Relaxed structures from a DFT study of Ru on Sn's site in SnO2 (P42/mnm)

They can include metastable forms and reference structures, such as a clean host or a free molecule. Learned potentials proposed many of the starting structures, and made any amorphous part.

A periodic cell (O48RuSn23, charge -2), relaxed in r2SCAN:
72
Lattice="9.5187 0 0 0 9.5187 0 0 0 9.6027" pbc="T T T"
O 1.419 1.475 0.004
Sn 4.761 4.761 -0.001
O 1.468 6.193 0.001
O 3.833 0.918 1.603
O 8.572 0.896 1.617
Sn 2.362 2.359 1.589
Sn 7.165 2.353 1.594
O 0.923 3.835 1.601
O 5.696 3.826 1.595
O 3.826 5.695 1.598
O 8.596 5.678 1.605
Sn 2.357 7.167 1.594
Sn 7.166 7.164 1.585
O 0.929 8.599 1.622
O 5.685 8.598 1.601
Sn 4.762 0.001 3.2
O 1.458 1.469 3.215
O 6.204 1.462 3.205
O 3.307 3.307 3.189
O 8.069 3.308 3.203
Sn 0.004 4.759 3.2
Sn 4.762 4.76 3.188
O 1.46 6.207 3.205
O 6.215 6.214 3.186
O 8.061 8.05 3.218
O 3.315 8.06 3.207
Sn 0.002 9.517 3.184
O 3.842 0.932 4.8
O 8.593 0.924 4.801
Sn 2.394 2.393 4.8
Sn 7.146 2.376 4.798
O 0.935 3.844 4.801
O 5.688 3.838 4.798
O 3.836 5.684 4.8
O 8.588 5.674 4.8
Sn 2.377 7.144 4.801
Sn 7.125 7.123 4.799
O 0.927 8.593 4.801
O 5.678 8.587 4.799
Sn -0.001 0.001 6.42
Sn 4.76 0.002 6.401
O 1.468 1.46 6.384
O 6.206 1.462 6.393
O 3.307 3.305 6.413
O 8.063 3.315 6.392
Sn 0.001 4.76 6.401
Sn 4.761 4.76 6.41
O 1.459 6.206 6.395
O 6.214 6.215 6.414
O 3.312 8.062 6.395
O 8.053 8.057 6.38
O 3.829 0.918 8
O 8.604 0.941 7.977
Sn 2.356 2.358 8.013
Sn 7.166 2.356 8.003
O 0.926 3.84 7.995
O 5.696 3.828 8.002
O 3.825 5.693 8.004
O 8.594 5.677 7.997
Sn 2.354 7.165 8.006
Sn 7.168 7.165 8.013
O 0.902 8.57 7.981
O 5.689 8.601 7.997
Ru 0.009 0.007 9.594
Sn 4.761 0.001 9.601
O 6.195 1.469 9.599
O 3.306 3.3 9.6
O 8.057 3.322 9.601
Sn 0.002 4.76 9.601
O 6.215 6.219 9.6
O 8.1 8.043 9.602
O 3.323 8.055 9.6

A periodic cell (O48RuSn23, charge -2, atomic moments summing to 1.8 μB), relaxed in r2SCAN:
72
Lattice="9.5187 0 0 0 9.5187 0 0 0 9.6027" pbc="T T T"
O 1.434 1.435 -0.001
O 1.463 6.2 0
O 8.085 8.083 -0.001
O 3.833 0.921 1.602
O 8.595 0.913 1.608
Sn 2.358 2.357 1.592
Sn 7.163 2.357 1.593
O 0.922 3.833 1.599
O 5.694 3.826 1.594
O 3.826 5.692 1.597
O 8.599 5.686 1.603
Sn 2.359 7.162 1.594
Sn 7.162 7.162 1.591
O 0.923 8.602 1.607
O 5.688 8.598 1.6
Sn 4.761 0.001 3.2
O 1.459 1.462 3.215
O 6.212 1.456 3.202
O 3.306 3.305 3.188
O 8.068 3.306 3.201
Sn 0.002 4.76 3.2
Sn 4.761 4.759 3.189
O 1.454 6.213 3.203
O 6.213 6.214 3.188
O 3.31 8.065 3.203
O 8.06 8.056 3.216
Sn 0.002 9.517 3.187
O 3.844 0.934 4.801
O 8.593 0.925 4.8
Sn 2.394 2.392 4.8
Sn 7.145 2.377 4.799
O 0.936 3.844 4.799
O 5.687 3.835 4.798
O 3.835 5.684 4.801
O 8.584 5.674 4.801
Sn 2.378 7.143 4.8
Sn 7.126 7.125 4.8
O 0.928 8.593 4.8
O 5.676 8.585 4.799
Sn -0.001 0.001 6.414
Sn 4.761 0.001 6.401
O 1.461 1.46 6.384
O 6.212 1.455 6.397
O 3.306 3.304 6.412
O 8.067 3.308 6.397
Sn 0.002 4.76 6.4
Sn 4.76 4.759 6.41
O 1.455 6.212 6.398
O 6.213 6.214 6.412
O 3.308 8.066 6.398
O 8.059 8.058 6.383
O 3.832 0.92 8.001
O 8.599 0.922 7.991
Sn 2.357 2.357 8.008
Sn 7.163 2.358 8.005
O 0.923 3.833 7.998
O 5.694 3.826 8.003
O 3.825 5.692 8.005
O 8.598 5.686 8
Sn 2.358 7.162 8.007
Sn 7.163 7.162 8.008
O 0.917 8.595 7.99
O 5.689 8.599 7.998
Ru 0.001 0 9.599
Sn 4.761 0.001 9.601
O 6.199 1.464 9.6
O 3.298 3.296 9.601
O 8.059 3.319 9.601
Sn 0.002 4.761 9.601
Sn 4.76 4.76 9.601
O 6.222 6.222 9.601
O 3.322 8.057 9.601

A periodic cell (O48RuSn23, atomic moments summing to 1.9 μB), relaxed in r2SCAN:
72
Lattice="9.5187 0 0 0 9.5187 0 0 0 9.6027" pbc="T T T"
Sn 0.001 4.759 -0.001
O 8.113 8.111 -0.001
O 3.826 0.915 1.598
O 8.618 0.9 1.562
Sn 2.362 2.361 1.599
Sn 7.155 2.366 1.59
O 0.917 3.826 1.598
O 5.688 3.832 1.593
O 3.832 5.686 1.593
O 8.603 5.693 1.598
Sn 2.367 7.153 1.59
Sn 7.158 7.157 1.6
O 0.903 8.617 1.562
O 5.695 8.604 1.598
Sn 0.002 0 3.196
Sn 4.761 0 3.201
O 6.228 1.446 3.194
O 1.457 1.458 3.209
O 3.305 3.303 3.189
O 8.074 3.292 3.194
Sn 0.001 4.759 3.2
Sn 4.761 4.759 3.194
O 1.446 6.228 3.194
O 6.215 6.215 3.19
O 3.294 8.073 3.194
O 8.063 8.062 3.209
O 3.847 0.934 4.8
O 8.594 0.924 4.8
Sn 2.392 2.391 4.799
Sn 7.142 2.378 4.8
O 0.936 3.847 4.8
O 5.686 3.834 4.8
O 3.834 5.684 4.799
O 8.585 5.672 4.8
Sn 2.379 7.141 4.799
Sn 7.128 7.127 4.799
O 0.926 8.594 4.8
O 5.674 8.585 4.801
Sn 0 0.001 6.404
Sn 4.76 0.001 6.4
O 6.227 1.446 6.405
O 1.458 1.457 6.39
O 3.304 3.303 6.41
O 8.074 3.292 6.405
Sn 0.001 4.759 6.399
Sn 4.76 4.759 6.405
O 1.447 6.228 6.405
O 6.216 6.216 6.41
O 3.293 8.072 6.405
O 8.063 8.06 6.39
O 3.826 0.915 8.002
O 8.617 0.901 8.037
Sn 2.362 2.361 8.001
Sn 7.154 2.366 8.01
O 0.917 3.826 8.002
O 5.688 3.832 8.006
O 3.832 5.686 8.006
O 8.604 5.693 8.002
Sn 2.367 7.154 8.01
Sn 7.158 7.157 8.001
O 0.903 8.617 8.037
O 5.695 8.603 8.002
Ru 0.001 0 9.6
Sn 4.76 0 9.601
O 1.407 1.407 9.601
O 6.203 1.462 9.601
O 3.284 3.282 9.601
O 8.058 3.316 9.601
Sn 4.76 4.759 9.601
O 1.462 6.204 9.601
O 6.236 6.236 9.601
O 3.318 8.057 9.602

A periodic cell (O48RuSn23, charge +2), relaxed in r2SCAN:
72
Lattice="9.5187 0 0 0 9.5187 0 0 0 9.6027" pbc="T T T"
O 6.212 1.457 -0.001
O 8.636 0.883 1.503
O 0.884 8.636 1.502
O 3.804 0.909 1.589
Sn 2.394 2.395 1.626
Sn 7.125 2.395 1.587
O 0.91 3.806 1.588
O 5.676 3.844 1.592
O 3.845 5.674 1.591
O 8.61 5.714 1.589
Sn 2.396 7.124 1.586
Sn 7.126 7.126 1.626
O 5.715 8.61 1.588
Sn 0.001 -0.001 3.212
Sn 4.76 0 3.201
O 1.447 1.448 3.183
O 6.244 1.434 3.182
O 3.306 3.306 3.208
O 8.086 3.275 3.181
Sn 0.001 4.76 3.201
Sn 4.76 4.76 3.207
O 1.437 6.242 3.181
O 6.213 6.215 3.208
O 3.278 8.082 3.181
O 8.072 8.072 3.184
O 3.841 0.932 4.799
O 8.595 0.924 4.8
Sn 2.379 2.378 4.799
Sn 7.14 2.379 4.8
O 0.933 3.841 4.801
O 5.691 3.83 4.799
O 3.831 5.689 4.801
O 8.586 5.678 4.8
Sn 2.381 7.139 4.8
Sn 7.141 7.141 4.8
O 0.926 8.594 4.799
O 5.679 8.586 4.8
Sn 0.001 0 6.387
Sn 4.76 0.001 6.399
O 1.449 1.447 6.415
O 6.242 1.436 6.419
O 3.307 3.305 6.39
O 8.084 3.277 6.418
Sn 0 4.759 6.399
Sn 4.762 4.759 6.393
O 1.435 6.243 6.418
O 6.215 6.214 6.392
O 3.276 8.084 6.418
O 8.074 8.071 6.415
O 3.805 0.909 8.011
Sn 2.396 2.394 7.972
Sn 7.125 2.394 8.014
O 0.91 3.804 8.011
O 5.676 3.844 8.008
O 3.845 5.674 8.008
O 8.61 5.714 8.011
Sn 2.396 7.124 8.014
Sn 7.127 7.126 7.974
O 5.716 8.611 8.011
O 8.636 0.882 8.095
O 0.885 8.635 8.098
Ru 0 0.002 9.601
Sn 4.76 0 9.601
O 1.334 1.334 9.601
O 3.265 3.264 9.601
O 8.064 3.307 9.602
Sn 0.001 4.76 9.601
Sn 4.761 4.759 9.601
O 1.457 6.212 9.601
O 6.255 6.255 9.601
O 3.308 8.062 9.601
O 8.186 8.184 9.601

A periodic cell (O48RuSn23, charge +2, atomic moments summing to 1.9 μB), relaxed in r2SCAN:
72
Lattice="9.5187 0 0 0 9.5187 0 0 0 9.6027" pbc="T T T"
O 8.631 0.888 1.47
O 0.889 8.631 1.475
O 3.812 0.911 1.591
Sn 2.39 2.388 1.618
Sn 7.116 2.404 1.587
O 0.913 3.811 1.59
O 5.673 3.846 1.596
O 3.847 5.673 1.595
O 8.608 5.707 1.591
Sn 2.404 7.116 1.587
Sn 7.131 7.13 1.618
O 5.709 8.607 1.59
Sn 0.001 0 3.211
Sn 4.761 0 3.201
O 1.438 1.439 3.18
O 6.248 1.433 3.18
O 3.301 3.3 3.207
O 8.087 3.271 3.18
Sn 0.001 4.759 3.201
Sn 4.76 4.76 3.208
O 1.435 6.245 3.18
O 6.22 6.219 3.208
O 3.275 8.084 3.18
O 8.082 8.081 3.18
O 3.837 0.929 4.8
O 8.595 0.924 4.8
Sn 2.376 2.374 4.799
Sn 7.141 2.378 4.8
O 0.93 3.837 4.8
O 5.69 3.83 4.799
O 3.83 5.689 4.801
O 8.59 5.682 4.8
Sn 2.38 7.14 4.799
Sn 7.145 7.144 4.8
O 0.926 8.594 4.799
O 5.683 8.589 4.8
Sn 0.001 0 6.389
Sn 4.76 0 6.399
O 1.439 1.438 6.42
O 6.246 1.435 6.42
O 3.301 3.3 6.392
O 8.085 3.274 6.419
Sn 0.001 4.76 6.399
Sn 4.761 4.758 6.392
O 1.434 6.248 6.42
O 6.219 6.219 6.392
O 3.272 8.086 6.419
O 8.082 8.08 6.42
O 3.811 0.911 8.009
Sn 2.389 2.389 7.981
Sn 7.117 2.403 8.013
O 0.913 3.812 8.009
O 5.674 3.846 8.005
O 3.847 5.672 8.004
O 8.608 5.708 8.009
Sn 2.405 7.115 8.013
Sn 7.131 7.13 7.982
O 5.709 8.607 8.009
O 8.632 0.887 8.125
O 0.889 8.63 8.13
Ru 0.001 0 9.601
Sn 4.76 0 9.601
O 1.371 1.371 9.601
O 6.209 1.462 9.601
O 3.275 3.273 9.601
O 8.058 3.311 9.601
Sn 0.001 4.76 9.601
Sn 4.76 4.759 9.601
O 1.462 6.209 9.601
O 6.246 6.246 9.601
O 3.312 8.057 9.601
O 8.149 8.148 9.601

A periodic cell (O48RuSn23, charge -4), relaxed in r2SCAN:
72
Lattice="9.5187 0 0 0 9.5187 0 0 0 9.6027" pbc="T T T"
Sn 4.755 0.013 0
O 1.449 1.486 0.001
O 6.178 1.485 0
O 3.312 3.317 -0.001
O 8.053 3.335 0.001
Sn 4.758 4.77 0
Sn 9.515 4.77 0
O 1.462 6.202 0
O 6.202 6.224 0.001
O 3.335 8.055 0.001
O 8.066 8.051 0
O 3.829 0.932 1.609
O 8.566 0.92 1.635
Sn 2.345 2.361 1.584
Sn 7.168 2.355 1.595
O 5.699 3.834 1.597
O 0.927 3.855 1.606
O 3.815 5.704 1.601
O 8.585 5.686 1.609
Sn 2.347 7.18 1.595
Sn 7.166 7.181 1.586
O 0.939 8.609 1.627
O 5.682 8.611 1.606
Sn 4.755 0.014 3.203
Sn 9.516 0.011 3.175
O 1.454 1.478 3.224
O 6.19 1.48 3.212
O 3.307 3.314 3.185
O 8.061 3.323 3.209
Sn 4.757 4.771 3.189
Sn 9.514 4.773 3.202
O 1.451 6.219 3.211
O 6.205 6.228 3.185
O 3.319 8.067 3.21
O 8.065 8.056 3.227
O 3.83 0.943 4.805
O 8.582 0.931 4.803
Sn 2.389 2.408 4.801
Sn 7.142 2.388 4.802
O 0.936 3.859 4.798
O 5.688 3.85 4.8
O 3.824 5.694 4.803
O 8.57 5.68 4.805
Sn 7.119 7.135 4.802
Sn 2.371 7.159 4.802
O 0.928 8.611 4.801
O 5.679 8.6 4.798
Sn 4.757 0.013 6.401
Sn 9.514 0.013 6.429
O 1.45 1.483 6.377
O 6.194 1.475 6.392
O 3.306 3.314 6.418
O 8.064 3.32 6.394
Sn 4.755 4.772 6.415
Sn 9.516 4.77 6.401
O 1.452 6.217 6.393
O 6.203 6.228 6.418
O 3.322 8.064 6.393
O 8.061 8.06 6.378
O 3.831 0.933 7.998
O 8.572 0.926 7.977
Sn 2.344 2.359 8.019
Sn 7.168 2.357 8.008
O 5.7 3.835 8.001
O 0.926 3.854 7.994
O 3.815 5.705 8.007
O 8.583 5.684 7.998
Sn 2.347 7.181 8.008
Sn 7.166 7.18 8.018
O 0.946 8.613 7.967
O 5.683 8.611 7.995
Ru 9.517 0.01 9.601

A periodic cell (O48RuSn23, charge -1, atomic moments summing to 1 μB), relaxed in r2SCAN:
72
Lattice="9.5187 0 0 0 9.5187 0 0 0 9.6027" pbc="T T T"
O 3.836 0.921 1.601
O 8.61 0.924 1.597
Sn 2.351 2.351 1.585
Sn 7.173 2.356 1.59
O 0.926 3.84 1.6
O 5.698 3.832 1.593
O 3.83 5.694 1.594
O 8.602 5.685 1.601
Sn 2.357 7.171 1.59
Sn 7.175 7.172 1.585
O 0.923 8.604 1.597
O 5.691 8.605 1.601
Sn 0.006 0.003 3.176
Sn 4.765 0.005 3.198
O 1.468 1.47 3.22
O 6.217 1.461 3.201
O 3.31 3.307 3.181
O 8.07 3.309 3.201
Sn 0.006 4.764 3.198
Sn 4.765 4.763 3.188
O 1.459 6.219 3.202
O 6.218 6.22 3.182
O 3.312 8.067 3.201
O 8.06 8.057 3.218
O 3.851 0.938 4.799
O 8.599 0.924 4.798
Sn 2.399 2.398 4.799
Sn 7.152 2.378 4.798
O 5.69 3.84 4.798
O 0.941 3.853 4.799
O 3.838 5.686 4.798
O 8.588 5.673 4.798
Sn 7.131 7.13 4.798
Sn 2.379 7.151 4.799
O 0.928 8.601 4.799
O 5.677 8.59 4.799
Sn 0.004 0.005 6.42
Sn 4.765 0.005 6.399
O 1.467 1.47 6.377
O 6.217 1.462 6.395
O 3.31 3.306 6.416
O 8.071 3.308 6.396
Sn 0.006 4.764 6.4
Sn 4.764 4.764 6.409
O 1.459 6.22 6.396
O 6.218 6.22 6.415
O 3.314 8.066 6.396
O 8.061 8.056 6.379
O 3.838 0.922 7.997
O 8.6 0.916 8
Sn 2.352 2.35 8.012
Sn 7.172 2.355 8.007
O 0.925 3.839 7.996
O 5.698 3.831 8.002
O 3.829 5.695 8.003
O 8.603 5.687 7.997
Sn 2.357 7.173 8.007
Sn 7.173 7.173 8.012
O 0.929 8.614 8
O 5.69 8.605 7.996
Ru 0.002 0.001 9.6
Sn 4.765 0.005 9.6
O 1.431 1.436 9.6
O 6.196 1.474 9.6
O 3.3 3.296 9.6
O 8.057 3.329 9.599
Sn 0.006 4.764 9.599
Sn 4.763 4.762 9.599
O 1.472 6.199 9.6
O 6.226 6.229 9.6
O 3.333 8.053 9.6
O 8.095 8.089 9.6

A periodic cell (O48RuSn23, charge +1, atomic moments summing to 1 μB), relaxed in r2SCAN:
72
Lattice="9.5187 0 0 0 9.5187 0 0 0 9.6027" pbc="T T T"
O 8.627 0.893 1.531
O 0.895 8.625 1.532
O 3.812 0.909 1.592
Sn 2.374 2.373 1.614
Sn 7.141 2.379 1.588
O 0.911 3.812 1.591
O 5.682 3.838 1.591
O 3.838 5.681 1.591
O 8.61 5.707 1.592
Sn 2.38 7.14 1.588
Sn 7.147 7.145 1.614
O 5.709 8.609 1.592
Sn 0.002 -0.001 3.201
Sn 4.761 0 3.2
O 6.234 1.441 3.188
O 1.452 1.453 3.2
O 3.305 3.304 3.196
O 8.079 3.285 3.187
Sn 0.001 4.759 3.2
Sn 4.76 4.759 3.2
O 1.442 6.234 3.188
O 6.215 6.215 3.197
O 3.287 8.077 3.188
O 8.067 8.067 3.2
O 3.845 0.934 4.8
O 8.595 0.924 4.8
Sn 2.386 2.385 4.799
Sn 7.142 2.378 4.8
O 0.935 3.845 4.8
O 5.688 3.832 4.8
O 3.832 5.687 4.8
O 8.585 5.674 4.8
Sn 2.379 7.141 4.8
Sn 7.135 7.134 4.799
O 0.925 8.595 4.8
O 5.675 8.585 4.8
Sn 0 0.001 6.399
Sn 4.76 0 6.399
O 6.234 1.442 6.412
O 1.453 1.452 6.399
O 3.305 3.304 6.402
O 8.079 3.285 6.412
Sn 0.001 4.76 6.399
Sn 4.76 4.76 6.399
O 1.442 6.234 6.413
O 6.215 6.215 6.403
O 3.286 8.078 6.412
O 8.068 8.066 6.4
O 3.812 0.909 8.008
Sn 2.374 2.373 7.985
Sn 7.141 2.379 8.012
O 0.911 3.812 8.008
O 5.682 3.838 8.009
O 3.838 5.681 8.008
O 8.61 5.707 8.008
Sn 2.38 7.14 8.012
Sn 7.147 7.146 7.985
O 5.709 8.609 8.008
O 8.625 0.894 8.067
O 0.894 8.626 8.069
Ru 0.001 0 9.601
Sn 4.761 0 9.601
O 1.361 1.361 9.601
O 6.207 1.46 9.601
O 3.269 3.268 9.601
O 8.06 3.312 9.601
Sn 0.001 4.759 9.601
Sn 4.76 4.759 9.601
O 1.46 6.207 9.601
O 6.251 6.251 9.601
O 3.314 8.059 9.601
O 8.159 8.158 9.601

A periodic cell (O48RuSn23, charge +1, atomic moments summing to 2.9 μB), relaxed in r2SCAN:
72
Lattice="9.5187 0 0 0 9.5187 0 0 0 9.6027" pbc="T T T"
O 8.627 0.892 1.504
O 0.893 8.627 1.506
O 3.824 0.917 1.596
Sn 2.373 2.372 1.602
Sn 7.131 2.389 1.587
O 0.918 3.824 1.596
O 5.68 3.84 1.597
O 3.841 5.678 1.597
O 8.602 5.695 1.596
Sn 2.389 7.13 1.587
Sn 7.148 7.147 1.603
O 5.696 8.601 1.596
Sn 0.001 0 3.203
Sn 4.761 0 3.199
O 1.444 1.444 3.193
O 6.244 1.435 3.186
O 3.301 3.299 3.197
O 8.084 3.275 3.186
Sn 0.001 4.759 3.199
Sn 4.76 4.76 3.203
O 1.437 6.243 3.186
O 6.22 6.219 3.198
O 3.277 8.083 3.186
O 8.077 8.076 3.193
O 3.842 0.931 4.8
O 8.596 0.923 4.8
Sn 2.382 2.381 4.799
Sn 7.143 2.377 4.8
O 0.933 3.842 4.8
O 5.689 3.831 4.8
O 3.831 5.688 4.8
O 8.588 5.677 4.8
Sn 2.378 7.142 4.8
Sn 7.139 7.138 4.8
O 0.925 8.595 4.799
O 5.678 8.587 4.8
Sn 0.001 0 6.397
Sn 4.761 0 6.401
O 1.444 1.443 6.407
O 6.244 1.436 6.414
O 3.3 3.299 6.402
O 8.084 3.276 6.414
Sn 0.001 4.759 6.401
Sn 4.76 4.759 6.397
O 1.436 6.244 6.414
O 6.22 6.22 6.402
O 3.276 8.084 6.413
O 8.077 8.075 6.407
O 3.825 0.917 8.004
Sn 2.373 2.372 7.997
Sn 7.131 2.389 8.013
O 0.918 3.824 8.004
O 5.68 3.84 8.003
O 3.841 5.679 8.003
O 8.602 5.694 8.004
Sn 2.39 7.13 8.012
Sn 7.148 7.147 7.997
O 5.696 8.601 8.004
O 8.627 0.892 8.094
O 0.893 8.626 8.095
Ru 0.001 0 9.601
Sn 4.76 0 9.601
O 1.404 1.403 9.601
O 6.206 1.463 9.601
O 3.284 3.283 9.601
O 8.057 3.313 9.601
Sn 0.001 4.76 9.601
Sn 4.76 4.76 9.601
O 1.464 6.206 9.601
O 6.237 6.236 9.601
O 3.314 8.056 9.601
O 8.117 8.115 9.601

A periodic cell (O96RuSn47, atomic moments summing to 1.9 μB), relaxed in r2SCAN:
144
Lattice="-9.5187 -9.5187 0 9.5187 -9.5187 0 0 -9.5187 9.6027" pbc="T T T"
O -1.458 -15.725 0
Sn -0.006 -14.275 0
O -3.302 -12.821 0
O 1.455 -12.825 0
O -6.206 -10.977 0
O -1.455 -10.973 0
O 3.306 -10.973 0
Sn -4.756 -9.524 0
Sn 0 -9.518 0
Sn 4.756 -9.513 0
O -8.112 -8.111 0
O -3.307 -8.064 0
O 1.454 -8.064 0
O 6.206 -8.06 0
O -6.233 -6.233 0
O -1.454 -6.212 0
O 3.302 -6.216 0
Sn -4.76 -4.759 0
Sn 0.006 -4.762 0
Sn 4.759 -4.759 0
O -3.286 -3.286 0
O 1.458 -3.312 0
O -1.407 -1.408 -0.001
Ru 0 0 0.002
O -0.904 -18.134 1.559
Sn -2.37 -16.668 1.591
Sn 2.367 -16.67 1.603
O -3.831 -15.206 1.6
O 0.92 -15.211 1.595
O -0.922 -13.351 1.604
O 3.835 -13.354 1.595
O -5.688 -13.349 1.6
Sn -7.15 -11.888 1.591
Sn -2.379 -11.898 1.602
Sn 2.379 -11.898 1.6
Sn 7.152 -11.885 1.602
O -8.615 -10.422 1.559
O -3.833 -10.44 1.604
O 0.924 -10.443 1.603
O 5.692 -10.439 1.595
O -5.692 -8.598 1.595
O -0.925 -8.594 1.603
O 3.832 -8.597 1.604
Sn -2.379 -7.139 1.6
Sn 2.379 -7.139 1.601
O -3.835 -5.683 1.595
O 0.922 -5.686 1.604
O -0.92 -3.826 1.595
O -1.455 -20.493 3.203
Sn -0.001 -19.037 3.186
O -3.292 -17.592 3.196
O 1.454 -17.582 3.203
O -6.214 -15.733 3.201
O -1.445 -15.746 3.196
O 3.304 -15.733 3.194
Sn -4.759 -14.278 3.194
Sn 0.001 -14.281 3.201
Sn 4.759 -14.278 3.2
O -8.074 -12.81 3.196
O -3.304 -12.823 3.201
O 1.456 -12.825 3.201
O 6.215 -12.822 3.194
O -6.227 -10.963 3.196
O -1.456 -10.974 3.205
O 3.306 -10.975 3.201
Sn -4.762 -9.518 3.201
Sn 0 -9.519 3.205
Sn 4.762 -9.519 3.201
O -3.306 -8.062 3.201
O 1.456 -8.063 3.205
O -1.457 -6.212 3.201
Sn -0.001 -4.757 3.201
O 0.923 -19.961 4.794
O -5.681 -18.11 4.8
O -0.924 -18.114 4.794
O 3.837 -18.11 4.803
Sn -7.135 -16.653 4.803
Sn -2.379 -16.658 4.799
Sn 2.384 -16.654 4.8
O -8.592 -15.2 4.8
O -3.835 -15.203 4.8
O 0.927 -15.2 4.803
O 5.684 -15.202 4.803
O -5.684 -13.353 4.8
O -0.927 -13.356 4.8
O 3.834 -13.353 4.803
O 8.591 -13.356 4.803
Sn -7.14 -11.898 4.799
Sn -2.384 -11.902 4.804
Sn 2.379 -11.898 4.804
Sn 7.135 -11.903 4.8
O -3.838 -10.445 4.8
O 0.924 -10.442 4.808
O 5.681 -10.446 4.803
O -0.924 -8.595 4.808
Sn -2.379 -7.139 4.804
Sn 0.001 -23.799 6.402
O 1.456 -22.343 6.402
O -1.456 -20.493 6.398
O 3.306 -20.494 6.402
Sn -4.762 -19.036 6.402
Sn 0 -19.037 6.397
Sn 4.762 -19.038 6.402
O -3.306 -17.581 6.402
O 1.455 -17.582 6.398
O 6.227 -17.592 6.407
O -6.215 -15.733 6.408
O -1.457 -15.731 6.402
O 3.304 -15.733 6.402
O 8.074 -15.746 6.407
Sn -4.76 -14.278 6.404
Sn -0.001 -14.275 6.402
Sn 4.759 -14.278 6.409
O -3.304 -12.823 6.409
O 1.445 -12.81 6.407
O 6.214 -12.823 6.402
O -1.455 -10.974 6.4
O 3.292 -10.963 6.407
Sn 0 -9.519 6.416
O 1.455 -8.063 6.4
O 0.92 -24.729 8.008
O -0.922 -22.87 7.999
O 3.834 -22.872 8.008
Sn -2.38 -21.417 8.001
Sn 2.379 -21.416 8.003
O -3.833 -19.959 7.999
O 0.924 -19.962 8
O 5.692 -19.957 8.008
O -5.693 -18.117 8.008
O -0.925 -18.113 8
O 3.833 -18.116 7.999
O 8.616 -18.135 8.044
Sn -7.152 -16.67 8
Sn -2.379 -16.658 8.003
Sn 2.379 -16.658 8.001
Sn 7.149 -16.668 8.012
O -3.835 -15.202 8.008
O 0.922 -15.204 7.999
O 5.688 -15.206 8.002
O -0.921 -13.345 8.008
O 3.831 -13.349 8.002
Sn -2.367 -11.886 8
Sn 2.369 -11.888 8.012
O 0.903 -10.421 8.044

A periodic cell (O96RuSn47, charge +2, atomic moments summing to 1.9 μB), relaxed in r2SCAN:
144
Lattice="-9.5187 -9.5187 0 9.5187 -9.5187 0 0 -9.5187 9.6027" pbc="T T T"
O -1.451 -15.738 0
Sn -0.002 -14.269 0
O -3.305 -12.823 0
O 1.463 -12.832 0
O -6.218 -10.971 0
O -1.457 -10.976 0
O 3.313 -10.982 0
Sn -4.75 -9.521 0
Sn 0 -9.519 0
Sn 4.75 -9.517 0
O -8.15 -8.149 0.001
O -3.313 -8.056 0
O 1.457 -8.061 0
O 6.218 -8.067 0
O -6.242 -6.242 0
O -1.463 -6.206 0
O 3.305 -6.215 0
Sn -4.759 -4.76 0
Sn 0.002 -4.769 0
Sn 4.759 -4.759 0
O -3.277 -3.276 0
O 1.451 -3.3 0
O -1.369 -1.37 -0.001
Ru 0 0 0
O -0.887 -18.152 1.479
O -8.632 -10.406 1.479
Sn 2.388 -16.65 1.617
Sn -2.401 -16.637 1.589
O -3.84 -15.197 1.602
O 0.915 -15.232 1.588
O -5.679 -13.359 1.602
O -0.925 -13.362 1.604
O 3.84 -13.359 1.597
Sn -7.118 -11.919 1.589
Sn -2.38 -11.898 1.601
Sn 2.379 -11.898 1.601
Sn 7.131 -11.906 1.617
O -3.842 -10.442 1.603
O 0.927 -10.445 1.598
O 5.714 -10.433 1.588
O -5.714 -8.605 1.588
O -0.927 -8.592 1.599
O 3.842 -8.595 1.604
Sn -2.379 -7.139 1.6
Sn 2.38 -7.139 1.601
O -3.839 -5.679 1.597
O 0.924 -5.676 1.603
O -0.915 -3.805 1.588
O -1.44 -20.478 3.183
Sn 0 -19.037 3.214
O -3.268 -17.608 3.183
O 1.44 -17.597 3.183
O -1.429 -15.771 3.183
O -6.214 -15.732 3.198
O 3.3 -15.738 3.211
Sn -4.759 -14.278 3.204
Sn 0.002 -14.282 3.2
Sn 4.759 -14.278 3.206
O -8.09 -12.785 3.183
O -3.306 -12.823 3.198
O 1.46 -12.83 3.2
O 6.219 -12.818 3.211
O -1.453 -10.972 3.2
O 3.312 -10.979 3.2
O -6.252 -10.948 3.183
Sn -4.763 -9.517 3.2
Sn 0 -9.519 3.192
Sn 4.763 -9.521 3.2
O -3.312 -8.059 3.2
O 1.453 -8.066 3.2
O -1.46 -6.207 3.2
Sn -0.003 -4.756 3.2
Sn -2.377 -21.414 4.813
Sn 2.378 -21.416 4.801
O 0.924 -19.961 4.798
O -0.924 -18.114 4.797
O 3.834 -18.113 4.802
Sn -2.378 -16.659 4.801
Sn 2.377 -16.66 4.813
O -3.831 -15.205 4.798
O 0.926 -15.202 4.802
O 5.687 -15.205 4.805
O -5.687 -13.351 4.798
O -0.926 -13.354 4.801
O 3.831 -13.351 4.805
O 8.593 -13.354 4.802
Sn -2.377 -11.896 4.79
Sn 2.378 -11.897 4.802
O -3.834 -10.443 4.801
O 0.924 -10.442 4.805
O 5.684 -10.444 4.802
O -0.924 -8.595 4.805
O 3.835 -8.593 4.801
Sn -2.379 -7.14 4.802
Sn 2.377 -7.142 4.79
O 0.925 -5.684 4.801
Sn 0.003 -23.801 6.403
O 1.46 -22.349 6.403
O -1.453 -20.491 6.403
O 3.312 -20.498 6.403
Sn -4.763 -19.035 6.403
Sn 0 -19.037 6.411
Sn 4.763 -19.04 6.403
O -3.312 -17.577 6.402
O 1.453 -17.584 6.403
O 6.252 -17.608 6.419
O 8.09 -15.771 6.419
O -6.219 -15.738 6.391
O -1.46 -15.726 6.402
O 3.305 -15.733 6.404
Sn -4.759 -14.278 6.397
Sn -0.003 -14.274 6.403
Sn 4.759 -14.278 6.399
O -3.3 -12.818 6.392
O 1.429 -12.786 6.419
O 6.213 -12.824 6.405
O -1.44 -10.96 6.42
O 3.268 -10.949 6.419
Sn 0 -9.519 6.388
O 1.44 -8.079 6.42
O 0.915 -24.751 8.014
O -0.924 -22.88 7.999
O 3.839 -22.878 8.006
Sn -2.38 -21.417 8.002
Sn 2.38 -21.417 8.003
O -3.842 -19.961 7.999
O 0.927 -19.964 8.004
O 5.714 -19.951 8.014
O -5.714 -18.123 8.014
O -0.927 -18.111 8.005
O 3.842 -18.114 7.999
Sn -7.131 -16.65 7.986
Sn -2.379 -16.658 8.002
Sn 2.379 -16.658 8.002
Sn 7.118 -16.637 8.014
O -3.84 -15.198 8.006
O 0.924 -15.194 7.999
O 5.679 -15.197 8.001
O 3.84 -13.359 8.001
O -0.915 -13.324 8.014
Sn -2.388 -11.906 7.986
Sn 2.4 -11.919 8.014
O 8.632 -18.15 8.124
O 0.887 -10.404 8.124
